Relaxed structures: AgAlO2

Superlattices of AgAlO2 and AgScO2 were built with (0001) interfaces. Each has n planes of Al and then n of Sc, and n was varied. Each stands free: its atoms and lattice relaxed, so the two kinds of layer share one in-plane lattice. The two pure crystals are given unstrained, in the same structure.

AgAlO2 (P63/mmc), relaxed in BEEF-vdW (VASP):
{"group": "P6_3/mmc", "cell": {"a": 2.927, "c": 12.437}, "sites": [["Ag", "2c", "1/3", "2/3", 0.25], ["Al", "2a", 0, 0, 0], ["O", "4f", "1/3", "2/3", 0.0771]]}

Ag2ScAlO4 (P-3m1), 1 + 1 superlattice, relaxed in r2SCAN (VASP):
{"group": "P-3m1", "cell": {"a": 3.041, "c": 12.396}, "sites": [["Ag", "2d", "1/3", "2/3", 0.2568], ["Al", "1b", 0, 0, 0.5], ["O", "2d", "1/3", "2/3", 0.0889], ["O", "2d", "1/3", "2/3", 0.4264], ["Sc", "1a", 0, 0, 0]]}

Ag2ScAlO4 (P-3m1), 1 + 1 superlattice, relaxed in PBEsol (VASP):
{"group": "P-3m1", "cell": {"a": 3.035, "c": 12.29}, "sites": [["Ag", "2d", "1/3", "2/3", 0.2562], ["Al", "1b", 0, 0, 0.5], ["O", "2d", "1/3", "2/3", 0.0889], ["O", "2d", "1/3", "2/3", 0.4255], ["Sc", "1a", 0, 0, 0]]}

Ag2ScAlO4 (P-3m1), 1 + 1 superlattice, relaxed in BEEF-vdW (VASP):
{"group": "P-3m1", "cell": {"a": 3.085, "c": 12.573}, "sites": [["Ag", "2d", "1/3", "2/3", 0.2562], ["Al", "1b", 0, 0, 0.5], ["O", "2d", "1/3", "2/3", 0.0873], ["O", "2d", "1/3", "2/3", 0.4268], ["Sc", "1a", 0, 0, 0]]}

Ag2ScAlO4 (P-6m2), 2 + 2 superlattice, relaxed in r2SCAN (VASP):
{"group": "P-6m2", "cell": {"a": 3.041, "c": 24.79}, "sites": [["Ag", "1c", "1/3", "2/3", 0], ["Ag", "1d", "1/3", "2/3", 0.5], ["Ag", "2i", "2/3", "1/3", 0.2567], ["Al", "2g", 0, 0, 0.3783], ["O", "2h", "1/3", "2/3", 0.0839], ["O", "2h", "1/3", "2/3", 0.4151], ["O", "2i", "2/3", "1/3", 0.1728], ["O", "2i", "2/3", "1/3", 0.3415], ["Sc", "2g", 0, 0, 0.1283]]}

Ag2ScAlO4 (P-6m2), 2 + 2 superlattice, relaxed in PBEsol (VASP):
{"group": "P-6m2", "cell": {"a": 3.035, "c": 24.579}, "sites": [["Ag", "1c", "1/3", "2/3", 0], ["Ag", "1d", "1/3", "2/3", 0.5], ["Ag", "2i", "2/3", "1/3", 0.2562], ["Al", "2g", 0, 0, 0.3781], ["O", "2h", "1/3", "2/3", 0.0837], ["O", "2h", "1/3", "2/3", 0.4153], ["O", "2i", "2/3", "1/3", 0.1725], ["O", "2i", "2/3", "1/3", 0.3409], ["Sc", "2g", 0, 0, 0.1281]]}

Ag2ScAlO4 (P-6m2), 2 + 2 superlattice, relaxed in BEEF-vdW (VASP):
{"group": "P-6m2", "cell": {"a": 3.086, "c": 25.146}, "sites": [["Ag", "1c", "1/3", "2/3", 0], ["Ag", "1d", "1/3", "2/3", 0.5], ["Ag", "2i", "2/3", "1/3", 0.2561], ["Al", "2g", 0, 0, 0.3781], ["O", "2h", "1/3", "2/3", 0.0844], ["O", "2h", "1/3", "2/3", 0.4146], ["O", "2i", "2/3", "1/3", 0.1717], ["O", "2i", "2/3", "1/3", 0.3415], ["Sc", "2g", 0, 0, 0.128]]}

AgScO2 (P63/mmc), relaxed in BEEF-vdW (VASP):
{"group": "P6_3/mmc", "cell": {"a": 3.25, "c": 12.591}, "sites": [["Ag", "2c", "1/3", "2/3", 0.25], ["O", "4f", "1/3", "2/3", 0.0819], ["Sc", "2a", 0, 0, 0]]}
